Relaxed structures: In3GaP4

Biaxial strain was applied to In3GaP4 in the (001) plane. Positive strain is tensile. Indices refer to the conventional cell of the ordered crystal (P-4m2). The atoms and the rest of the lattice relaxed, so that the only stress is the imposed one.

In3GaP4 (P-4m2), relaxed in PBE (VASP):
{"group": "P-4m2", "cell": {"a": 4.128, "c": 11.725}, "sites": [["Ga", "1b", 0.5, 0.5, 0], ["In", "1c", 0.5, 0.5, 0.5], ["In", "2e", 0, 0, 0.2409], ["P", "2g", 0, 0.5, 0.1105], ["P", "2g", 0, 0.5, 0.6296]]}

In3GaP4 (P-4m2), -1.6% biaxial strain in the (001) plane, relaxed in PBE (VASP):
{"group": "P-4m2", "cell": {"a": 4.062, "c": 11.91}, "sites": [["Ga", "1b", 0.5, 0.5, 0], ["In", "1c", 0.5, 0.5, 0.5], ["In", "2e", 0, 0, 0.2409], ["P", "2g", 0, 0.5, 0.1104], ["P", "2g", 0, 0.5, 0.6296]]}

In3GaP4 (P-4m2), -0.8% biaxial strain in the (001) plane, relaxed in PBE (VASP):
{"group": "P-4m2", "cell": {"a": 4.095, "c": 11.818}, "sites": [["Ga", "1b", 0.5, 0.5, 0], ["In", "1c", 0.5, 0.5, 0.5], ["In", "2e", 0, 0, 0.2409], ["P", "2g", 0, 0.5, 0.1105], ["P", "2g", 0, 0.5, 0.6296]]}

In3GaP4 (P-4m2), +0.8% biaxial strain in the (001) plane, relaxed in PBE (VASP):
{"group": "P-4m2", "cell": {"a": 4.161, "c": 11.63}, "sites": [["Ga", "1b", 0.5, 0.5, 0], ["In", "1c", 0.5, 0.5, 0.5], ["In", "2e", 0, 0, 0.2408], ["P", "2g", 0, 0.5, 0.1105], ["P", "2g", 0, 0.5, 0.6296]]}

In3GaP4 (P-4m2), +1.6% biaxial strain in the (001) plane, relaxed in PBE (VASP):
{"group": "P-4m2", "cell": {"a": 4.194, "c": 11.536}, "sites": [["Ga", "1b", 0.5, 0.5, 0], ["In", "1c", 0.5, 0.5, 0.5], ["In", "2e", 0, 0, 0.2408], ["P", "2g", 0, 0.5, 0.1105], ["P", "2g", 0, 0.5, 0.6296]]}

In3GaP4 (P-4m2), +1.6% biaxial strain in the (001) plane, other dimensions held, relaxed in PBE (VASP):
{"group": "P-4m2", "cell": {"a": 4.194, "c": 11.725}, "sites": [["Ga", "1b", 0.5, 0.5, 0], ["In", "1c", 0.5, 0.5, 0.5], ["In", "2e", 0, 0, 0.241], ["P", "2g", 0, 0.5, 0.1108], ["P", "2g", 0, 0.5, 0.6295]]}
